Crystal record: Ir5Ni2Si2Ge2 (P3m1)

Ir5Ni2Si2Ge2 was modelled from Co5Ni2Si2Ge2 (P3m1; itself made from Co7Ge4 by substitution) by replacing Co by Ir.

VASP relaxed the cell in r2SCAN, with PBE PAW potentials (Si, Ni, Ge_d, Ir), a 500 eV cutoff, Gaussian smearing of 0.1 eV. A copy was also relaxed with the machine-learned potential MACE-MPA-0.

Computing times, on virtual CPUs of a shared Intel Xeon server
Method | k-points | One run
r2SCAN (VASP) | 10×10×4 | not given
r2SCAN (GPAW) | 10×10×4 | 5.3 min on 8 CPUs
revTPSS (VASP) | 10×10×4 | not given
MACE-MPA-0 | n/a | under 1 s on 1 CPU
One run is the wall time to compute the 11-atom cell from scratch, at fixed geometry with those k-points, plus any analysis of its bands, orbitals and charges, which differs between methods.

A machine-learned potential finds that this structure, once disturbed, distorts and gains at least 39 meV per atom. The properties listed below are for a state with no moment on Ni. The density of states is a broadened average over interpolated bands, and can be 20% or more from the value at the Fermi level itself.

Method | Formation energy (eV/atom) | Volume per atom (Å³) | Density of states within 0.4 eV of E_F (states/eV per atom)
r2SCAN | −0.245 | 13.96 | 0.69
MACE-MPA-0 | −0.261 | 14.07 | n/a

It has no band gap in r2SCAN, and the states at the Fermi level are mainly Ir d and Ni d.

At 0 K, MACE-MPA-0 finds almost no stiffness against one strain.

data_Ir5Ni2Si2Ge2
_symmetry_space_group_name_H-M 'P3m1'
_symmetry_Int_Tables_number 156
_cell_length_a 4.059
_cell_length_b 4.059
_cell_length_c 10.76
_cell_angle_alpha 90
_cell_angle_beta 90
_cell_angle_gamma 120
loop_
_atom_site_label
_atom_site_fract_x
_atom_site_fract_y
_atom_site_fract_z
Si1 0.6667 0.3333 0.7902
Si2 0.6667 0.3333 0.2182
Ir1 0 0 0.8733
Ir2 0 0 0.3918
Ir3 0.6667 0.3333 0.5575
Ir4 0.3333 0.6667 0.718
Ir5 0.3333 0.6667 0.2356
Ni1 0 0 0.1119
Ni2 0 0 0.6339
Ge1 0.3333 0.6667 0.9969
Ge2 0.3333 0.6667 0.4727